Crystal record: MgCaNi2P2 (P-3m1)

This crystal was derived from MgLaNi2P2 (P-3m1) by replacing La by Ca.

Method
The geometry is from r2SCAN (500 eV cutoff) under symmetry constraints. Values from PBEsol follow a separate relaxation.

Computing times, on virtual CPUs of a shared AMD EPYC server
Method | k-points | One run
r2SCAN | 11×11×6 | 40 s on 1 CPU
PBEsol | 11×11×6 | 27 s on 1 CPU
r2SCAN+rVV10 | 11×11×6 | 26 s on 1 CPU
HSEsol | 9×9×5 | 40 s on 4 CPUs
HSE06 | 9×9×5 | 39 s on 4 CPUs
PBEsol+DMFT (w2dynamics) | 14×14×6 | not given
One run is the wall time to compute the 6-atom cell from scratch, at fixed geometry with those k-points, plus any analysis of its bands, orbitals and charges, which differs between methods. DMFT's k-points and times are for primitive cells, which can have fewer atoms, and one run covers its bands and all the iterations of its loop.

The properties listed below are for a state with no moment on Ni. The formation energy's elemental references include orthorhombic P. The plasma energy is the unscreened one, from the bands' slopes on the Fermi surface, which was sampled on a fine grid of its own, and not on the k-mesh. It is not the plasmon's energy, which is shifted by transitions between bands. Among metals that have been measured, Drude fits to optical data mostly come within 10% of such values for simple and noble metals. They are up to about 40% lower for transition metals and their compounds, and lower still for strongly correlated ones. The mean over directions is a root mean square. The resistivity is only the part that phonons cause in a perfect, ordered crystal, by the Boltzmann equation with harmonic phonons and no thermal expansion. In tests, half of 74 compounds measured 1.1 to 2 times r2SCAN's value, or 1.2 to 2.1 times PBEsol's, in part from their defects. A quarter measured more, carbides often several times as much, and a few about a third less than was computed. The mean over directions is the inverse of the mean conductivity, and is near a polycrystal's value.

Properties
Property | r2SCAN | PBEsol
Formation energy (eV/atom) | −0.804 | −0.786
Volume per atom (Å³) | 15.21 | 14.90
Resistivity from phonons at 300 K (mean over directions), in μΩ cm | n/a | 21.9
Drude plasma energy (mean over directions), in eV | 4.62 | 4.58

It has no band gap in r2SCAN. It has none in HSEsol or HSE06 either. The machine-learned potential SevenNet-l3i5 has no result, as it relaxes the crystal to another structure. Dynamical mean-field theory (PBEsol+DMFT in w2dynamics; U = 8.5 eV and J = 0.93 eV on Ni d; a static U of 2 eV on P p) describes the paramagnet at 600 K. Such results depend on U and J, and some true Mott insulators stay metals. The paramagnet is a Fermi liquid. It has a mass enhancement of 1.2 and no large unscreened d moment.

Stability
At 0 K, r2SCAN finds an imaginary vibration in a supercell of 192 atoms, which may only come from too few k-points, though PBEsol finds no imaginary vibration in a supercell of 192 atoms.

Structure
The crystal is trigonal (P-3m1). Its primitive cell in JSON:
{"lattice_angstrom": [[3.952, 0.0, 0.0], [-1.976, 3.4226, 0.0], [0.0, 0.0, 6.749]], "species": ["Mg", "P", "P", "Ni", "Ni", "Ca"], "fractional": [[0.0, 0.0, 0.5], [0.3333, 0.6667, 0.7138], [0.6667, 0.3333, 0.2862], [0.3333, 0.6667, 0.3276], [0.6667, 0.3333, 0.6724], [0.0, 0.0, 0.0]]}